Crystal record: Ba3Ti2O7 (Imm2)

This crystal was derived from Ca3Ti2O7 (Imm2) by replacing Ca by Ba.

Method
We optimised the atoms and lattice with plane-wave PBEsol in Quantum ESPRESSO, keeping the symmetry. We then ran the hybrid HSE06 (VASP) on the result. For comparison we relaxed it with the machine-learned potential MACE-MPA-0 and r2SCAN (VASP).

Computing times, on virtual CPUs of a shared Intel Xeon server
Method | k-points | One run
PBEsol (Quantum ESPRESSO) | 7×7×7 | 3.2 min on 8 CPUs
r2SCAN (VASP) | 7×7×7 | not given
r2SCAN-L (VASP) | 7×7×7 | not given
HSE06 (VASP) | 4×4×4 | not given
MACE-MPA-0 | n/a | under 1 s on 1 CPU
One run is the wall time to compute the 12-atom cell from scratch, at fixed geometry with those k-points, plus any analysis of its bands, orbitals and charges, which differs between methods.

Structure
Orthorhombic, Imm2 (No. 44), with a = 3.981 Å, b = 21.180 Å, c = 4.017 Å
O 2b (0, 1/2, 0.094), 4d (0, 0.0945, 0.591), 4d (0, 0.3134, 0.093), 4d (0, 0.4055, 0.599)
Ba 2a (0, 0, 0.079), 4d (0, 0.1835, 0.081)
Ti 4d (0, 0.4049, 0.068)

Ti has 6 O at 1.88 to 2.13 Å.

Stability
At 0 K, MACE-MPA-0 finds it unstable, with imaginary vibration at the zone centre (down to 149i cm⁻¹).

Properties
Property | Method and value
Band gap (eV) | PBEsol gives 2.13, HSE06 gives 3.61, r2SCAN gives 2.50
Formation energy (eV/atom) | PBEsol gives −3.154, MACE-MPA-0 gives −3.156, r2SCAN gives −3.380
Volume per atom (Å³) | PBEsol gives 14.12, MACE-MPA-0 gives 14.84, r2SCAN gives 14.34
Harmonic-mean electron mass (m_e) | PBEsol gives 0.863, r2SCAN gives 0.932

In PBEsol the gap is indirect; the valence edge is mainly O p; the conduction edge is mainly Ti d. In VASP, PBEsol gives a harmonic-mean electron mass of 0.781 m_e.